Relaxed structures: TeO3

Biaxial strain was applied to TeO3 in the (0001) plane. Positive strain is tensile. The atoms and the rest of the lattice relaxed, so that the only stress is the imposed one.

TeO3 (R-3c), relaxed in PBEsol (Quantum ESPRESSO):
{"group": "R-3c", "cell": {"a": 4.973, "c": 13.195}, "sites": [["O", "18e", 0, 0.3547, 0.75], ["Te", "6b", 0, 0, 0]]}

TeO3 (R-3c), relaxed in LAK (VASP):
{"group": "R-3c", "cell": {"a": 4.964, "c": 13.095}, "sites": [["O", "18e", 0, 0.3675, 0.25], ["Te", "6b", 0, 0, 0]]}

TeO3 (R-3c), -1.2% biaxial strain in the (0001) plane, relaxed in r2SCAN (VASP):
{"group": "R-3c", "cell": {"a": 4.877, "c": 13.159}, "sites": [["O", "18e", 0, 0.3593, 0.25], ["Te", "6b", 0, 0, 0]]}

TeO3 (R-3c), -1.2% biaxial strain in the (0001) plane, relaxed in PBEsol (Quantum ESPRESSO):
{"group": "R-3c", "cell": {"a": 4.914, "c": 13.298}, "sites": [["O", "18e", 0, 0.3499, 0.75], ["Te", "6b", 0, 0, 0]]}

TeO3 (R-3c), -1.2% biaxial strain in the (0001) plane, relaxed in LAK (VASP):
{"group": "R-3c", "cell": {"a": 4.904, "c": 13.199}, "sites": [["O", "18e", 0, 0.3622, 0.25], ["Te", "6b", 0, 0, 0]]}

TeO3 (R-3c), +1.2% biaxial strain in the (0001) plane, relaxed in r2SCAN (VASP):
{"group": "R-3c", "cell": {"a": 4.995, "c": 12.965}, "sites": [["O", "18e", 0, 0.3698, 0.75], ["Te", "6b", 0, 0, 0]]}

TeO3 (R-3c), +1.2% biaxial strain in the (0001) plane, relaxed in PBEsol (Quantum ESPRESSO):
{"group": "R-3c", "cell": {"a": 5.033, "c": 13.092}, "sites": [["O", "18e", 0, 0.3596, 0.75], ["Te", "6b", 0, 0, 0]]}

TeO3 (R-3c), +1.2% biaxial strain in the (0001) plane, relaxed in LAK (VASP):
{"group": "R-3c", "cell": {"a": 5.023, "c": 12.999}, "sites": [["O", "18e", 0, 0.3728, 0.75], ["Te", "6b", 0, 0, 0]]}

TeO3 (R-3c), +2.4% biaxial strain in the (0001) plane, relaxed in r2SCAN (VASP):
{"group": "R-3c", "cell": {"a": 5.054, "c": 12.871}, "sites": [["O", "18e", 0, 0.3751, 0.25], ["Te", "6b", 0, 0, 0]]}

TeO3 (R-3c), +2.4% biaxial strain in the (0001) plane, relaxed in PBEsol (Quantum ESPRESSO):
{"group": "R-3c", "cell": {"a": 5.093, "c": 12.991}, "sites": [["O", "18e", 0, 0.3645, 0.75], ["Te", "6b", 0, 0, 0]]}

TeO3 (R-3c), +2.4% biaxial strain in the (0001) plane, relaxed in LDA (GPAW):
{"group": "R-3c", "cell": {"a": 4.988, "c": 12.761}, "sites": [["O", "18e", 0, 0.3694, 0.25], ["Te", "6b", 0, 0, 0]]}

TeO3 (R-3c), +2.4% biaxial strain in the (0001) plane, relaxed in LAK (VASP):
{"group": "R-3c", "cell": {"a": 5.083, "c": 12.899}, "sites": [["O", "18e", 0, 0.3781, 0.25], ["Te", "6b", 0, 0, 0]]}

TeO3 (R-3c), +2.4% biaxial strain in the (0001) plane, other dimensions held, relaxed in r2SCAN (VASP):
{"group": "R-3c", "cell": {"a": 5.054, "c": 13.061}, "sites": [["O", "18e", 0, 0.3772, 0.25], ["Te", "6b", 0, 0, 0]]}

TeO3 (R-3c), +2.4% biaxial strain in the (0001) plane, other dimensions held, relaxed in PBEsol (Quantum ESPRESSO):
{"group": "R-3c", "cell": {"a": 5.093, "c": 13.195}, "sites": [["O", "18e", 0, 0.3667, 0.75], ["Te", "6b", 0, 0, 0]]}

TeO3 (R-3c), +2.4% biaxial strain in the (0001) plane, other dimensions held, relaxed in LAK (VASP):
{"group": "R-3c", "cell": {"a": 5.083, "c": 13.099}, "sites": [["O", "18e", 0, 0.3803, 0.25], ["Te", "6b", 0, 0, 0]]}
